Magnetic moments of KFeHf2F11 (Cm)

The starting structure is that of NaHf2TiF11 (Cm), with Ti replaced by Fe, and Na replaced by K.

Method
VASP relaxed the atoms and the lattice in PBE+U, with PBE PAW potentials (F, K_sv, Fe_pv, Hf_pv), a 520 eV cutoff, Gaussian smearing of 0.05 eV, U = 5.3 eV on Fe d and 4×4×3 k-points along the computed cell's own vectors. r2SCAN was run once at that geometry, with no U, from the same starting spins. The spins are collinear and spin–orbit coupling is left out, so no moment has an orbital part. An atom's moment is the part within a sphere round it, so the atoms' moments needn't add up to the cell's. In a test, such moments on V to Ni lay typically 0.2 to 0.4 μB from measured ordered moments.

Computing times, on virtual CPUs of a shared Intel Xeon server
Method | k-points | Work | Runs | Total CPU time
PBE+U (VASP) | 4×4×3 | 1 cell of 15 atoms, relaxed | 3 | 82 min
r2SCAN (VASP) | 4×4×3 | 1 cell of 15 atoms, fixed geometry | 1 | 71 min
A total includes any relaxation, mostly from another method's geometry, and further runs for band edges, spin states, other properties or references, whose cells and meshes can differ.

The PBE+U formation energy is against the pure elements, each relaxed by the same method but with no U on Fe. It includes the fitted corrections of Wang et al. (2021) that the Materials Project uses: −0.462 eV for each F and −2.256 eV for each Fe. In a test on known compounds, such values lay typically 0.05 eV per atom from measured enthalpies, and over 0.18 in one case of ten. It doesn't show whether the crystal is stable against other compounds.

Results
Net spin moment of the 15-atom cell: PBE+U gives 4.00 μB, r2SCAN gives 4.00 μB
Formation energy: PBE+U gives −3.749 eV/atom
Volume: PBE+U gives 15.67 Å³ per atom

In PBE+U the state given has parallel spins, and a gap at the computed k-points. Its spins started with sizes of 5 μB on Fe. The crystal was relaxed from a start with parallel spins. No other order was tried, so the true one is left open. The relaxation kept the symmetry of the atoms and their starting spins. Any distortions of under 0.02 Å were then averaged out.

Structure
The crystal is monoclinic, Cm (No. 8), with a = 9.412 Å, b = 7.132 Å, c = 7.733 Å, β = 115.1°. These and the sites are of the conventional cell, and the computed one has 15 atoms.

Element | Site | Position | Spin moment in PBE+U (μB) | Spin moment in r2SCAN (μB)
F | 4b | 0.0218, 0.2224, 0.3225 | 0.01 | 0.02
F | 4b | 0.4619, 0.2798, 0.6778 | 0.01 | 0.02
F | 2a | 0.2830, 0, 0.0917 | 0.00 | 0.00
F | 2a | 0.6977, 0, 0.8380 | 0.00 | 0.00
F | 2a | 0.2329, 0, 0.6543 | 0.02 | 0.03
F | 2a | 0.7490, 0, 0.3511 | 0.02 | 0.03
F | 4b | 0.0057, 0.3422, 0.0026 | 0.00 | 0.00
F | 2a | 0.4544, 0, 0.4747 | 0.00 | 0.00
K | 2a | 0.9920, 0, 0.0064 | 0.00 | 0.00
Fe | 2a | 0.9914, 0, 0.5031 | 3.80 | 3.74
Hf | 2a | 0.5085, 0, 0.2410 | 0.01 | 0.01
Hf | 2a | 0.4722, 0, 0.7526 | 0.01 | 0.01